Relaxed structures: Rb2CaZn2S4

In Rb2CaZn2S4, every Ca atom was replaced by Mg, Sr or Ba. Each began in the structure of Rb2CaZn2S4, and the atoms and the lattice relaxed within its symmetry.

Rb2CaZn2S4 (C2/m), relaxed in PBEsol (GPAW):
{"group": "C2/m", "cell": {"a": 15.175, "b": 3.956, "c": 7.713, "beta": 109.24}, "sites": [["Ca", "2a", 0, 0, 0], ["Rb", "4i", 0.1265, 0, 0.5433], ["S", "4i", 0.0252, 0.5, 0.7682], ["S", "4i", 0.2059, 0, 0.1619], ["Zn", "4i", 0.1713, 0.5, 0.9749]]}

Rb2CaZn2S4 (C2/m), relaxed in LDA (SIESTA):
{"group": "C2/m", "cell": {"a": 14.956, "b": 3.917, "c": 7.561, "beta": 109.06}, "sites": [["Ca", "2a", 0, 0, 0], ["Rb", "4i", 0.1269, 0, 0.5447], ["S", "4i", 0.0235, 0.5, 0.7647], ["S", "4i", 0.2056, 0, 0.1686], ["Zn", "4i", 0.1715, 0.5, 0.9761]]}

Rb2MgZn2S4 (C2/m), relaxed in LDA (SIESTA):
{"group": "C2/m", "cell": {"a": 14.65, "b": 3.807, "c": 7.425, "beta": 107.79}, "sites": [["Mg", "2a", 0, 0, 0], ["Rb", "4i", 0.1258, 0, 0.5456], ["S", "4i", 0.018, 0.5, 0.7793], ["S", "4i", 0.2052, 0, 0.1754], ["Zn", "4i", 0.1699, 0.5, 0.9803]]}

Rb2SrZn2S4 (C2/m), relaxed in LDA (SIESTA):
{"group": "C2/m", "cell": {"a": 15.432, "b": 3.985, "c": 7.689, "beta": 110.54}, "sites": [["Rb", "4i", 0.1266, 0, 0.545], ["S", "4i", 0.0285, 0.5, 0.7558], ["S", "4i", 0.2086, 0, 0.1652], ["Sr", "2a", 0, 0, 0], ["Zn", "4i", 0.1732, 0.5, 0.9733]]}

Rb2BaZn2S4 (C2/m), relaxed in r2SCAN (GPAW):
{"group": "C2/m", "cell": {"a": 16.548, "b": 4.143, "c": 8.578, "beta": 116.87}, "sites": [["Ba", "2a", 0, 0, 0], ["Rb", "4i", 0.1214, 0, 0.5689], ["S", "4i", 0.0251, 0.5, 0.7545], ["S", "4i", 0.2151, 0, 0.139], ["Zn", "4i", 0.1718, 0.5, 0.9612]]}

Rb2BaZn2S4 (C2/m), relaxed in LDA (SIESTA):
{"group": "C2/m", "cell": {"a": 16.133, "b": 4.044, "c": 8.227, "beta": 115.8}, "sites": [["Ba", "2a", 0, 0, 0], ["Rb", "4i", 0.1217, 0, 0.5653], ["S", "4i", 0.025, 0.5, 0.7485], ["S", "4i", 0.2146, 0, 0.151], ["Zn", "4i", 0.1729, 0.5, 0.9654]]}

Rb2SrZn2S4 (C2/m), held on the lattice of Rb2CaZn2S4, relaxed in PBEsol (GPAW):
{"group": "C2/m", "cell": {"a": 15.175, "b": 3.956, "c": 7.714, "beta": 109.24}, "sites": [["Rb", "4i", 0.1283, 0, 0.5396], ["S", "4i", 0.0297, 0.5, 0.7552], ["S", "4i", 0.2071, 0, 0.163], ["Sr", "2a", 0, 0, 0], ["Zn", "4i", 0.1724, 0.5, 0.9722]]}

Rb2SrZn2S4 (C2/m), held on the lattice of Rb2CaZn2S4, relaxed in LDA (SIESTA):
{"group": "C2/m", "cell": {"a": 14.955, "b": 3.916, "c": 7.562, "beta": 109.06}, "sites": [["Rb", "4i", 0.129, 0, 0.5406], ["S", "4i", 0.0284, 0.5, 0.7514], ["S", "4i", 0.2074, 0, 0.1705], ["Sr", "2a", 0, 0, 0], ["Zn", "4i", 0.1727, 0.5, 0.9743]]}
